Computed properties of Ni6CuAl5 (Immm)

The starting structure is a calculated one from the Alexandria database (agm006089916).

PBEsol: plane-wave DFT (our DFT code), gave the structure
MACE-MPA-0: machine-learned potential, relaxed for itself
HISS: hybrid DFT (our DFT code), relaxed for itself
HSE06: hybrid DFT (our DFT code), relaxed for itself

Computing times, on virtual CPUs of a shared AMD EPYC server
Method | k-points | One run
PBEsol (our DFT code) | 8×8×8 | 73 s on 1 CPU
r2SCAN (VASP) | 8×8×8 | not given
TM (VASP) | 8×8×8 | not given
HISS (our DFT code) | 8×8×8 | 58 s on 12 CPUs
HSE06 (our DFT code) | 8×8×8 | 71 s on 12 CPUs
MACE-MPA-0 | n/a | under 1 s on 1 CPU
PBEsol+DMFT (w2dynamics) | 10×10×10 | not given
One run is the wall time to compute the 12-atom cell from scratch, at fixed geometry with those k-points, plus any analysis of its bands, orbitals and charges, which differs between methods. DMFT's k-points and times are for primitive cells, which can have fewer atoms, and one run covers its bands and all the iterations of its loop.

The properties listed below are for a state with no moment on Ni. HISS tends to make a metal's bands too wide and its moments too large, so a GGA is often nearer to measurement. HSE06 tends to make a metal's bands too wide and its moments too large, so a GGA is often nearer to measurement. HISS is a doubly range-separated hybrid on PBE, with exact exchange only at middle range. The density of states is a broadened average over interpolated bands, and can be 20% or more from the value at the Fermi level itself.

Method | Formation energy (eV/atom) | Bulk modulus (GPa) | Density of states within 0.4 eV of E_F (states/eV per atom) | Shear modulus (GPa)
PBEsol | −0.579 | 177 | 0.51 | 61
MACE-MPA-0 | −0.575 | 164 | n/a | 59
HISS | n/a | n/a | 0.32 | n/a
HSE06 | −0.609 | n/a | 0.35 | n/a

The force field EAM has no result, as it relaxes the crystal to another structure.

At 0 K, PBEsol finds no imaginary vibration at the zone centre.

The crystal is orthorhombic, Immm (No. 71), with a = 3.994 Å, b = 5.781 Å, c = 12.008 Å. Its sites are Al 2c (0, 0, 1/2), 4i (0, 0, 0.1614), 4j (0, 1/2, 0.1681); Ni 4g (0, 0.258, 0), 8l (0, 0.246, 0.3314); Cu 2b (1/2, 0, 0).